Relaxed structures: HfTaGe

Films of HfTaGe with (001) faces were cut to different thicknesses. Each has the bulk's composition, and bare surfaces. Indices refer to the conventional cell of the ordered crystal (P4/nmm). The in-plane lattice was held at the bulk's, and all atoms relaxed.

HfTaGe (P4/nmm), relaxed in r2SCAN+SOC:
{"group": "P4/nmm", "origin": 2, "cell": {"a": 3.834, "c": 7.431}, "sites": [["Ge", "2c", 0.25, 0.25, 0.265], ["Hf", "2c", 0.25, 0.25, 0.6384], ["Ta", "2a", 0.25, 0.75, 0]]}

The (001) surface of HfTaGe (P4/nmm), 7.4 Å film, relaxed in r2SCAN:
6
Lattice="3.834 0 0 0 3.834 0 0 0 18.3543" pbc="T T F"
Hf 0 1.917 6.721
Ge 1.917 0 7.144
Ta 0 0 9.177
Ta 1.917 1.917 9.177
Ge 0 1.917 11.21
Hf 1.917 0 11.633

The (001) surface of HfTaGe (P4/nmm), 7.4 Å film, relaxed in PBEsol:
6
Lattice="3.8091 0 0 0 3.8091 0 0 0 18.3543" pbc="T T F"
Hf 0 1.905 6.713
Ge 1.905 0 7.151
Ta 0 0 9.177
Ta 1.905 1.905 9.177
Ge 0 1.905 11.203
Hf 1.905 0 11.642

The (001) surface of HfTaGe (P4/nmm), 7.4 Å film, relaxed in r2SCAN+SOC:
6
Lattice="3.834 0 0 0 3.834 0 0 0 18.3543" pbc="T T F"
Hf 0 1.917 6.733
Ge 1.917 0 7.134
Ta 0 0 9.177
Ta 1.917 1.917 9.177
Ge 0 1.917 11.22
Hf 1.917 0 11.621

The (001) surface of HfTaGe (P4/nmm), 14.8 Å film, relaxed in r2SCAN:
12
Lattice="3.834 0 0 0 3.834 0 0 0 25.7508" pbc="T T F"
Hf 0 1.917 6.732
Ge 1.917 0 7.077
Ta 0 0 9.123
Ta 1.917 1.917 9.123
Ge 0 1.917 11.099
Hf 1.917 0 11.873
Hf 0 1.917 13.878
Ge 1.917 0 14.652
Ta 0 0 16.628
Ta 1.917 1.917 16.628
Ge 0 1.917 18.674
Hf 1.917 0 19.019

The (001) surface of HfTaGe (P4/nmm), 14.8 Å film, relaxed in PBEsol:
12
Lattice="3.8091 0 0 0 3.8091 0 0 0 25.7508" pbc="T T F"
Hf 0 1.905 6.753
Ge 1.905 0 7.11
Ta 0 0 9.15
Ta 1.905 1.905 9.15
Ge 0 1.905 11.12
Hf 1.905 0 11.873
Hf 0 1.905 13.878
Ge 1.905 0 14.631
Ta 0 0 16.601
Ta 1.905 1.905 16.601
Ge 0 1.905 18.641
Hf 1.905 0 18.998

The (001) surface of HfTaGe (P4/nmm), 14.8 Å film, relaxed in r2SCAN+SOC:
12
Lattice="3.834 0 0 0 3.834 0 0 0 25.7508" pbc="T T F"
Hf 0 1.917 6.742
Ge 1.917 0 7.079
Ta 0 0 9.129
Ta 1.917 1.917 9.129
Ge 0 1.917 11.105
Hf 1.917 0 11.87
Hf 0 1.917 13.881
Ge 1.917 0 14.646
Ta 0 0 16.621
Ta 1.917 1.917 16.621
Ge 0 1.917 18.671
Hf 1.917 0 19.009

The (001) surface of HfTaGe (P4/nmm), 22.2 Å film, relaxed in r2SCAN:
18
Lattice="3.834 0 0 0 3.834 0 0 0 33.1473" pbc="T T F"
Hf 0 1.917 6.703
Ge 1.917 0 7.055
Ta 0 0 9.096
Ta 1.917 1.917 9.096
Ge 0 1.917 11.076
Hf 1.917 0 11.842
Hf 0 1.917 13.868
Ge 1.917 0 14.603
Ta 0 0 16.574
Ta 1.917 1.917 16.574
Ge 0 1.917 18.544
Hf 1.917 0 19.279
Hf 0 1.917 21.305
Ge 1.917 0 22.071
Ta 0 0 24.051
Ta 1.917 1.917 24.051
Ge 0 1.917 26.092
Hf 1.917 0 26.444

The (001) surface of HfTaGe (P4/nmm), 22.2 Å film, relaxed in PBEsol:
18
Lattice="3.8091 0 0 0 3.8091 0 0 0 33.1473" pbc="T T F"
Hf 0 1.905 6.747
Ge 1.905 0 7.111
Ta 0 0 9.145
Ta 1.905 1.905 9.145
Ge 0 1.905 11.119
Hf 1.905 0 11.868
Hf 0 1.905 13.889
Ge 1.905 0 14.61
Ta 0 0 16.574
Ta 1.905 1.905 16.574
Ge 0 1.905 18.537
Hf 1.905 0 19.259
Hf 0 1.905 21.28
Ge 1.905 0 22.028
Ta 0 0 24.002
Ta 1.905 1.905 24.002
Ge 0 1.905 26.036
Hf 1.905 0 26.4

The (001) surface of HfTaGe (P4/nmm), 22.2 Å film, relaxed in r2SCAN+SOC:
18
Lattice="3.834 0 0 0 3.834 0 0 0 33.1473" pbc="T T F"
Hf 0 1.917 6.717
Ge 1.917 0 7.064
Ta 0 0 9.108
Ta 1.917 1.917 9.108
Ge 0 1.917 11.088
Hf 1.917 0 11.844
Hf 0 1.917 13.875
Ge 1.917 0 14.605
Ta 0 0 16.574
Ta 1.917 1.917 16.574
Ge 0 1.917 18.543
Hf 1.917 0 19.272
Hf 0 1.917 21.303
Ge 1.917 0 22.06
Ta 0 0 24.039
Ta 1.917 1.917 24.039
Ge 0 1.917 26.084
Hf 1.917 0 26.43
